Crystal record: SnGeSb4Se8 (R-3m)

This crystal was built from SnGeSb4Te8 (R-3m; itself made from SnSb2Te4 by substitution) by replacing Te by Se.

Structure relaxed by rVV10 in a DFT program. Also run on that structure: r2SCAN.

Computing times, on virtual CPUs of a shared Intel Xeon (Granite Rapids) server
Method | k-points | One run
rVV10 | 7×7×7 | 3.5 min on 2 CPUs
r2SCAN | 7×7×7 | 2.8 min on 2 CPUs
One run is the wall time to compute the 14-atom cell from scratch, at fixed geometry with those k-points, plus any analysis of its bands, orbitals and charges, which differs between methods.

The geometry comes from the rVV10 functional, which tends to make lattice constants too large, by up to about 3%.

Property | rVV10 | r2SCAN
Band gap (eV) | 0.00 | 0.17
Formation energy (eV/atom) | −0.289 | n/a
Volume per atom (Å³) | 27.59 | n/a

It has no band gap in rVV10.

{"space_group": "R-3m (No. 166, hexagonal axes)", "abc_angstrom": [4.141, 4.141, 78.027], "angles": [90, 90, 120], "sites": [["Ge", "3b", 0, 0, 0.5], ["Sn", "3a", 0, 0, 0], ["Sb", "6c", 0, 0, 0.2851], ["Sb", "6c", 0, 0, 0.212], ["Se", "6c", 0, 0, 0.4347], ["Se", "6c", 0, 0, 0.068], ["Se", "6c", 0, 0, 0.3569], ["Se", "6c", 0, 0, 0.146]]}

Sn has 6 Se at 3.01 Å; Ge has 6 Se at 2.89 Å; Sb has 6 Se at 2.85 to 3.07 Å.